Trigonal Pt3Nb2S8 from first principles

Pt3Nb2S8 was derived from Pd3V2S8 (P-3m1) by replacing V by Nb, then replacing Pd by Pt.

How was it computed?
Our DFT code relaxed the cell in r2SCAN+D3(BJ), with our DFT code's soft PAW datasets, plane waves to 500 eV, Gaussian smearing of 0.1 eV. That geometry also served for the hybrid HSE06+D3(BJ) (our DFT code). A copy was also relaxed with rVV10 (our DFT code).

Computing times, on virtual CPUs of a shared AMD EPYC server
Method | k-points | One run
r2SCAN+D3(BJ) (our DFT code) | 5×5×5 | 69 s on 1 CPU
r2SCAN+D3(BJ) (VASP) | 5×5×5 | not given
rVV10 (our DFT code) | 5×5×5 | 34 s on 1 CPU
r2SCAN+rVV10 (our DFT code) | 5×5×5 | 47 s on 1 CPU
SCAN+rVV10 (VASP) | 5×5×5 | not given
B1WC (VASP) | 3×3×3 | not given
HSE06+D3(BJ) (our DFT code) | 3×3×3 | 45 s on 2 CPUs
PBEsol+DMFT (w2dynamics) | 6×6×6 | not given
One run is the wall time to compute the 13-atom cell from scratch, at fixed geometry with those k-points, plus any analysis of its bands, orbitals and charges, which differs between methods. DMFT's k-points and times are for primitive cells, which can have fewer atoms, and one run covers its bands and all the iterations of its loop.

Spin-orbit coupling is left out of the properties listed below, though the crystal holds Pt. The formation energy's elemental references include the S8 molecule.

Where are the atoms?
data_Pt3Nb2S8
_symmetry_space_group_name_H-M 'P-3m1'
_symmetry_Int_Tables_number 164
_cell_length_a 7.224
_cell_length_b 7.224
_cell_length_c 7.102
_cell_angle_alpha 90
_cell_angle_beta 90
_cell_angle_gamma 120
loop_
_atom_site_label
_atom_site_fract_x
_atom_site_fract_y
_atom_site_fract_z
S1 0.6667 0.3333 0.3909
S2 0.167 0.334 0.1593
Nb1 0.3333 0.6667 0.3024
Pt1 0 0.5 0

Nb has 4 S at 2.18 to 2.32 Å; Pt has 4 S at 2.37 Å.

What does the calculation predict?
Property | r2SCAN+D3(BJ) | HSE06+D3(BJ) | rVV10
Band gap (eV) | 1.70 | 2.38 | 1.34
Formation energy (eV/atom) | −0.732 | n/a | −0.671
Volume per atom (Å³) | 24.69 | n/a | 25.55
Harmonic-mean electron mass (m_e) | 0.992 | n/a | 1.070

In r2SCAN+D3(BJ) the gap is indirect; the valence edge is mainly S p and Pt d; the conduction edge is mainly S p and Pt d. Dynamical mean-field theory (PBEsol+DMFT in w2dynamics; U = 3 eV and J = 0.48 eV on Nb d; a static U of 3 eV on S p) describes the paramagnet at 600 K. Such results depend on U and J, and a gap is typically 0.6 eV off. The paramagnet is an insulator, whose states are 5% Nb d just below the gap and 17% just above. It has a gap of about 1.4 eV and no large unscreened d moment.

What is known of its stability?
At 0 K, the machine-learned potential PET-MAD-S 1.6+D3(BJ) finds no imaginary vibration at the zone centre.